Computed properties of Sn5Se3Te2 (Immm)

This crystal was modelled from Pb5Se3Te2 (Immm; itself made from PbSe by substitution) by replacing Pb by Sn.

Structure relaxed by r2SCAN in our DFT code. Relaxed separately: PBEsol (our DFT code), the machine-learned potential PET-OMat-S and SCAN+rVV10 (VASP).

Computing times, on virtual CPUs of a shared AMD EPYC server
Method | k-points | One run
r2SCAN (our DFT code) | 7×7×7 | 93 s on 2 CPUs
PBEsol (our DFT code) | 7×7×7 | 1.7 min on 1 CPU
r2SCAN+rVV10 (VASP) | 7×7×7 | not given
SCAN+rVV10 (VASP) | 7×7×7 | not given
PET-OMat-S | n/a | under 1 s on 1 CPU
One run is the wall time to compute the 10-atom cell from scratch, at fixed geometry with those k-points, plus any analysis of its bands, orbitals and charges, which differs between methods.

A machine-learned potential finds that this structure, once disturbed, distorts and gains at least 5 meV per atom. SCAN+rVV10 is the meta-GGA SCAN with nonlocal correlation for dispersion forces.

The crystal is orthorhombic, Immm (No. 71), with a = 4.356 Å, b = 6.185 Å, c = 21.752 Å. Its sites are Se 4j (0, 1/2, 0.1967), 2d (0, 1/2, 0); Te 4j (1/2, 0, 0.1037); Sn 4i (0, 0, 0.2083), 4i (0, 0, 0.4017), 2a (0, 0, 0).

Property | Method and value
Formation energy (eV/atom) | r2SCAN gives −0.328, PBEsol gives −0.365, PET-OMat-S gives −0.366, SCAN+rVV10 gives −0.287
Volume per atom (Å³) | r2SCAN gives 29.30, PBEsol gives 28.22, PET-OMat-S gives 29.80, SCAN+rVV10 gives 28.81
Highest TO phonon at Γ (cm⁻¹) | r2SCAN gives 144, PBEsol gives 144, PET-OMat-S gives 140

It has no band gap in r2SCAN.

The polar vibrations of monochalcogenides of Ge, Sn or Pb are sensitive to the pseudopotential, the basis and, with a narrow gap or none, the k-mesh. Under one functional, two programs can differ on them by tens of cm⁻¹, and even on whether the cell is stable, so a difference between methods needn't come from the functional. At 0 K, r2SCAN finds it unstable, with imaginary vibration at the zone centre (down to 72i cm⁻¹).